LaNiAs (I41md)

LaNiAs was modelled from LaPtAs (I41md) by replacing Pt by Ni.

We optimised the atoms and lattice with plane-wave r2SCAN in our DFT code, keeping the symmetry. For comparison we relaxed it with the hybrid HSE06 (our DFT code), PBEsol (our DFT code) and the machine-learned potential SevenNet-0.

Computing times, on virtual CPUs of a shared AMD EPYC server
Method | k-points | One run
r2SCAN (our DFT code) | 9×9×9 | 77 s on 1 CPU
PBEsol (our DFT code) | 9×9×9 | 44 s on 1 CPU
r2SCAN+rVV10 (our DFT code) | 9×9×9 | 51 s on 1 CPU
MS-PBEl (VASP) | 9×9×9 | not given
HSE06 (our DFT code) | 7×7×7 | 67 s on 6 CPUs
SevenNet-0 | n/a | under 1 s on 1 CPU
PBEsol+DMFT (w2dynamics) | 8×8×8 | not given
One run is the wall time to compute the 6-atom cell from scratch, at fixed geometry with those k-points, plus any analysis of its bands, orbitals and charges, which differs between methods. DMFT's k-points and times are for primitive cells, which can have fewer atoms, and one run covers its bands and all the iterations of its loop.

The properties listed below are for a state with no moment on Ni. HSE06 tends to make a metal's bands too wide and its moments too large, so a GGA is often nearer to measurement. The density of states is a broadened average over interpolated bands, and can be 20% or more from the value at the Fermi level itself.

data_LaNiAs
_symmetry_space_group_name_H-M 'I41md'
_symmetry_Int_Tables_number 109
_cell_length_a 4.145
_cell_length_b 4.145
_cell_length_c 14.348
_cell_angle_alpha 90
_cell_angle_beta 90
_cell_angle_gamma 90
loop_
_atom_site_label
_atom_site_fract_x
_atom_site_fract_y
_atom_site_fract_z
As1 0 0 0.4164
La1 0 0 0.9984
Ni1 0 0 0.585

Property | r2SCAN | HSE06 | PBEsol | SevenNet-0
Formation energy (eV/atom) | −1.173 | −1.237 | −1.083 | −1.089
Volume per atom (Å³) | 20.54 | 20.39 | 19.87 | 20.89
Bulk modulus (GPa) | n/a | 104 | 108 | 98
Density of states at E_F (states/eV per atom) | 0.47 | 0.25 | 0.55 | n/a
Shear modulus (GPa) | n/a | 49 | 46 | 30
Debye temperature from elasticity (K) | n/a | 312 | 301 | 247
Highest phonon at Γ (cm⁻¹) | 240 | 243 | 255 | 221

It has no band gap in r2SCAN, and the states at the Fermi level are mainly La d and Ni d. It has none in HSE06 either. Dynamical mean-field theory (PBEsol+DMFT in w2dynamics; U = 8.5 eV and J = 0.93 eV on Ni d; a static U of 2 eV on As p; no 4f states) describes the paramagnet at 600 K. Such results depend on U and J, and some true Mott insulators stay metals. The paramagnet is a Fermi liquid. It has a mass enhancement of 1.2 and no large unscreened d moment.

A sample of this composition has been made, with a cell that fits P63/mmc (Jeitschko et al., 2001).

At 0 K, r2SCAN finds no imaginary vibration at the zone centre.